CaAl2Se4 (I422)

The starting structure is a calculated one from the Alexandria database (agm002195051).

How was it computed?
VASP relaxed the cell in r2SCAN, with PBE PAW potentials (Al, Ca_sv, Se), a 520 eV cutoff, Gaussian smearing of 0.02 eV. That geometry also served for the hybrid HSE06 (VASP).

Computing times, on virtual CPUs of a shared Intel Xeon server
Method | k-points | One run
r2SCAN (VASP) | 5×5×5 | not given
rSCAN (GPAW) | 5×5×5 | 3 min on 2 CPUs
TASK (GPAW) | 5×5×5 | 1.9 min on 2 CPUs
PBE0 (VASP) | 3×3×3 | not given
HSE06 (VASP) | 3×3×3 | not given
HSE06+BSE (VASP) | 6×6×6 | not given
One run is the wall time to compute the 7-atom cell from scratch, at fixed geometry with those k-points, plus any analysis of its bands, orbitals and charges, which differs between methods. The time of a method with +BSE in its name includes its semilocal bands and screening, but not the run whose gap it borrows.

For the thermal conductivity, force constants were fitted to randomly displaced supercells, with k-meshes of their own, for the phonons' Boltzmann equation with three-phonon, four-phonon and isotope scattering. The crystal is perfect, ordered and at its 0 K volume, and conduction and scattering by electrons are left out. With r2SCAN or PBEsol, half of about 90 measured crystals came within a fifth and nine in ten within a factor of 2, not counting the softest and most anharmonic, for which no value is given. Heat that tunnels between modes is added, by Wigner's formula. Where no program gave Born charges under r2SCAN, PBEsol's were used, which in eleven tests changed a value by up to 4%. A learned potential lacks long-range dipole forces, and is typically 10 to 25% from DFT.

Where are the atoms?
The crystal is tetragonal (I422). Its primitive cell in POSCAR format:
CaAl2Se4
1.0
-3.7958 3.7958 3.0845
3.7958 -3.7958 3.0845
3.7958 3.7958 -3.0845
Al Ca Se
2 1 4
Direct
0.5 0 0.5
0 0.5 0.5
0 0 0
0.9205 0.4205 0.8411
0.4205 0.5795 0.5
0.5795 0.0795 0.1589
0.0795 0.9205 0.5

What is known of its stability?
At 0 K, r2SCAN finds no imaginary vibration at the zone centre.

What does the calculation predict?
Property | Method and value
Band gap (eV) | r2SCAN gives 3.32, HSE06 gives 3.74
Formation energy (eV/atom) | r2SCAN gives −1.381
Volume per atom (Å³) | r2SCAN gives 25.40
Mean lattice thermal conductivity at 300 K (W/(m K)) | r2SCAN gives 1.74

In r2SCAN the gap is indirect; the valence edge is mainly Se p; the conduction edge is mainly Ca d and Al s. Excitons were added by the Bethe-Salpeter equation (HSE06+BSE, in VASP), on PBEsol bands moved rigidly to the gap of HSE06. The equation's k-mesh and limited bands can put its refractive index 5% off, or 10% near the absorption edge. HSE06's gap is often 1 to 3 eV too narrow in a wide-gap crystal, and about 1 eV in a thin film, which puts the excitons too low by as much, and an index up to 15% too high. In HSE06+BSE, the mean refractive index at 589 nm is 2.69.

What has been measured?
A sample of this composition has been made, with a cell that fits Cccm (Klee et al., 1978).